Relaxed structures: HfZrTa4Mo2C6

In HfZrTa4Mo2C6, every Ta atom was replaced by Ti, V, Nb or W. Each began in the structure of HfZrTa4Mo2C6, and the atoms and the lattice relaxed within its symmetry.

HfZrTi4Mo2C6 (Pm), spin-polarized, relaxed in PBEsol:
{"group": "Pm", "cell": {"a": 5.369, "b": 3.101, "c": 10.17, "beta": 100.04}, "sites": [["C", "1a", 0.0821, 0, 0.2394], ["C", "1a", 0.5048, 0, 0.5217], ["C", "1a", 0.9965, 0, 0.9885], ["C", "1b", 0.0088, 0.5, 0.5237], ["C", "1b", 0.497, 0.5, 0.988], ["C", "1b", 0.5771, 0.5, 0.2381], ["Hf", "1b", 0.2927, 0.5, 0.3791], ["Mo", "1a", 0.3726, 0, 0.1177], ["Mo", "1b", 0.8731, 0.5, 0.1183], ["Ti", "1a", 0.2103, 0, 0.631], ["Ti", "1a", 0.6271, 0, 0.8776], ["Ti", "1b", 0.1267, 0.5, 0.8777], ["Ti", "1b", 0.7081, 0.5, 0.6303], ["Zr", "1a", 0.7929, 0, 0.3791]]}

HfZrTi4Mo2C6 (Pm), spin-polarized, relaxed in HSE06:
{"group": "Pm", "cell": {"a": 5.371, "b": 3.101, "c": 10.264, "beta": 99.97}, "sites": [["C", "1a", 0.0817, 0, 0.2395], ["C", "1a", 0.5049, 0, 0.52], ["C", "1a", 0.9968, 0, 0.9894], ["C", "1b", 0.0076, 0.5, 0.521], ["C", "1b", 0.4972, 0.5, 0.9891], ["C", "1b", 0.5777, 0.5, 0.2385], ["Hf", "1b", 0.2928, 0.5, 0.3792], ["Mo", "1a", 0.3726, 0, 0.1173], ["Mo", "1b", 0.8731, 0.5, 0.1178], ["Ti", "1a", 0.2096, 0, 0.6306], ["Ti", "1a", 0.6272, 0, 0.8793], ["Ti", "1b", 0.127, 0.5, 0.8793], ["Ti", "1b", 0.7089, 0.5, 0.6299], ["Zr", "1a", 0.7928, 0, 0.379]]}

HfZrV4Mo2C6 (Pm), relaxed in PBEsol:
{"group": "Pm", "cell": {"a": 5.245, "b": 3.027, "c": 9.893, "beta": 100.5}, "sites": [["C", "1a", 0.082, 0, 0.2388], ["C", "1a", 0.5128, 0, 0.5355], ["C", "1a", 0.9877, 0, 0.9722], ["C", "1b", 0.0173, 0.5, 0.5373], ["C", "1b", 0.4884, 0.5, 0.9718], ["C", "1b", 0.5773, 0.5, 0.2377], ["Hf", "1b", 0.2971, 0.5, 0.3878], ["Mo", "1a", 0.3692, 0, 0.1095], ["Mo", "1b", 0.8697, 0.5, 0.1104], ["V", "1a", 0.2185, 0, 0.6425], ["V", "1a", 0.6179, 0, 0.8682], ["V", "1b", 0.1175, 0.5, 0.8685], ["V", "1b", 0.7171, 0.5, 0.6416], ["Zr", "1a", 0.7975, 0, 0.388]]}

HfZrV4Mo2C6 (Pm), relaxed in HSE06:
{"group": "Pm", "cell": {"a": 5.236, "b": 3.023, "c": 9.931, "beta": 100.41}, "sites": [["C", "1a", 0.0814, 0, 0.2384], ["C", "1a", 0.5133, 0, 0.5357], ["C", "1a", 0.9875, 0, 0.9716], ["C", "1b", 0.0169, 0.5, 0.5369], ["C", "1b", 0.4879, 0.5, 0.9713], ["C", "1b", 0.5777, 0.5, 0.2375], ["Hf", "1b", 0.2976, 0.5, 0.3878], ["Mo", "1a", 0.369, 0, 0.1096], ["Mo", "1b", 0.8694, 0.5, 0.1105], ["V", "1a", 0.2187, 0, 0.6429], ["V", "1a", 0.6175, 0, 0.8685], ["V", "1b", 0.1171, 0.5, 0.8685], ["V", "1b", 0.7175, 0.5, 0.6423], ["Zr", "1a", 0.7982, 0, 0.3886]]}

HfZrNb4Mo2C6 (Pm), relaxed in PBEsol:
{"group": "Pm", "cell": {"a": 5.397, "b": 3.117, "c": 10.375, "beta": 99.97}, "sites": [["C", "1a", 0.0823, 0, 0.24], ["C", "1a", 0.5024, 0, 0.5135], ["C", "1a", 0.9974, 0, 0.9928], ["C", "1b", 0.0066, 0.5, 0.5146], ["C", "1b", 0.4982, 0.5, 0.9925], ["C", "1b", 0.5774, 0.5, 0.2389], ["Hf", "1b", 0.2931, 0.5, 0.3798], ["Mo", "1a", 0.3725, 0, 0.1177], ["Mo", "1b", 0.8731, 0.5, 0.1183], ["Nb", "1a", 0.2117, 0, 0.6357], ["Nb", "1a", 0.6256, 0, 0.8756], ["Nb", "1b", 0.1254, 0.5, 0.876], ["Nb", "1b", 0.7113, 0.5, 0.6349], ["Zr", "1a", 0.7931, 0, 0.3796]]}

HfZrNb4Mo2C6 (Pm), relaxed in HSE06:
{"group": "Pm", "cell": {"a": 5.403, "b": 3.119, "c": 10.415, "beta": 100.02}, "sites": [["C", "1a", 0.0819, 0, 0.2395], ["C", "1a", 0.5036, 0, 0.5133], ["C", "1a", 0.9967, 0, 0.9928], ["C", "1b", 0.0067, 0.5, 0.5142], ["C", "1b", 0.4973, 0.5, 0.9926], ["C", "1b", 0.5779, 0.5, 0.2387], ["Hf", "1b", 0.2937, 0.5, 0.3802], ["Mo", "1a", 0.3723, 0, 0.1175], ["Mo", "1b", 0.8728, 0.5, 0.1179], ["Nb", "1a", 0.2125, 0, 0.6356], ["Nb", "1a", 0.6243, 0, 0.8761], ["Nb", "1b", 0.1242, 0.5, 0.8764], ["Nb", "1b", 0.7123, 0.5, 0.635], ["Zr", "1a", 0.7937, 0, 0.3801]]}

HfZrW4Mo2C6 (Pm), relaxed in PBEsol:
{"group": "Pm", "cell": {"a": 5.287, "b": 3.05, "c": 10.217, "beta": 99.95}, "sites": [["C", "1a", 0.0822, 0, 0.2409], ["C", "1a", 0.5059, 0, 0.5231], ["C", "1a", 0.9941, 0, 0.9841], ["C", "1b", 0.0102, 0.5, 0.5243], ["C", "1b", 0.495, 0.5, 0.9837], ["C", "1b", 0.5776, 0.5, 0.2399], ["Hf", "1b", 0.2946, 0.5, 0.3837], ["Mo", "1a", 0.3709, 0, 0.1149], ["Mo", "1b", 0.8716, 0.5, 0.1155], ["W", "1a", 0.2141, 0, 0.6415], ["W", "1a", 0.6227, 0, 0.8667], ["W", "1b", 0.1225, 0.5, 0.8672], ["W", "1b", 0.7139, 0.5, 0.6409], ["Zr", "1a", 0.7946, 0, 0.3838]]}

HfZrW4Mo2C6 (Pm), relaxed in HSE06:
{"group": "Pm", "cell": {"a": 5.298, "b": 3.057, "c": 10.209, "beta": 100.08}, "sites": [["C", "1a", 0.0817, 0, 0.2403], ["C", "1a", 0.5071, 0, 0.523], ["C", "1a", 0.9931, 0, 0.984], ["C", "1b", 0.0108, 0.5, 0.524], ["C", "1b", 0.4937, 0.5, 0.9837], ["C", "1b", 0.578, 0.5, 0.2395], ["Hf", "1b", 0.2953, 0.5, 0.384], ["Mo", "1a", 0.3702, 0, 0.1142], ["Mo", "1b", 0.8708, 0.5, 0.1146], ["W", "1a", 0.2156, 0, 0.6418], ["W", "1a", 0.6215, 0, 0.8674], ["W", "1b", 0.1213, 0.5, 0.8678], ["W", "1b", 0.7154, 0.5, 0.6414], ["Zr", "1a", 0.7954, 0, 0.3842]]}

HfZrV4Mo2C6 (Pm), held on the lattice of HfZrTa4Mo2C6, relaxed in r2SCAN:
{"group": "Pm", "cell": {"a": 5.415, "b": 3.127, "c": 10.44, "beta": 99.97}, "sites": [["C", "1a", 0.0823, 0, 0.2391], ["C", "1a", 0.5073, 0, 0.5294], ["C", "1a", 0.9918, 0, 0.9757], ["C", "1b", 0.0126, 0.5, 0.5312], ["C", "1b", 0.4923, 0.5, 0.9751], ["C", "1b", 0.5767, 0.5, 0.2377], ["Hf", "1b", 0.2946, 0.5, 0.3852], ["Mo", "1a", 0.3713, 0, 0.1136], ["Mo", "1b", 0.8719, 0.5, 0.1143], ["V", "1a", 0.2115, 0, 0.6334], ["V", "1a", 0.6264, 0, 0.8784], ["V", "1b", 0.1262, 0.5, 0.8787], ["V", "1b", 0.7101, 0.5, 0.6327], ["Zr", "1a", 0.7949, 0, 0.3856]]}

HfZrV4Mo2C6 (Pm), held on the lattice of HfZrTa4Mo2C6, relaxed in PBEsol:
{"group": "Pm", "cell": {"a": 5.382, "b": 3.108, "c": 10.375, "beta": 99.95}, "sites": [["C", "1a", 0.0816, 0, 0.2382], ["C", "1a", 0.5076, 0, 0.5299], ["C", "1a", 0.9923, 0, 0.9769], ["C", "1b", 0.0123, 0.5, 0.5316], ["C", "1b", 0.4929, 0.5, 0.9763], ["C", "1b", 0.5768, 0.5, 0.2369], ["Hf", "1b", 0.2945, 0.5, 0.3849], ["Mo", "1a", 0.3711, 0, 0.1127], ["Mo", "1b", 0.8717, 0.5, 0.1135], ["V", "1a", 0.2113, 0, 0.6334], ["V", "1a", 0.6267, 0, 0.8787], ["V", "1b", 0.1264, 0.5, 0.879], ["V", "1b", 0.71, 0.5, 0.6326], ["Zr", "1a", 0.7947, 0, 0.3853]]}

HfZrV4Mo2C6 (Pm), held on the lattice of HfZrTa4Mo2C6, relaxed in HSE06:
{"group": "Pm", "cell": {"a": 5.392, "b": 3.114, "c": 10.408, "beta": 99.94}, "sites": [["C", "1a", 0.0812, 0, 0.238], ["C", "1a", 0.5083, 0, 0.5307], ["C", "1a", 0.9918, 0, 0.9754], ["C", "1b", 0.0122, 0.5, 0.532], ["C", "1b", 0.4921, 0.5, 0.9749], ["C", "1b", 0.5772, 0.5, 0.237], ["Hf", "1b", 0.2945, 0.5, 0.3847], ["Mo", "1a", 0.3713, 0, 0.1131], ["Mo", "1b", 0.8717, 0.5, 0.1141], ["V", "1a", 0.2115, 0, 0.6336], ["V", "1a", 0.6267, 0, 0.8788], ["V", "1b", 0.1262, 0.5, 0.8788], ["V", "1b", 0.7102, 0.5, 0.633], ["Zr", "1a", 0.7951, 0, 0.3859]]}
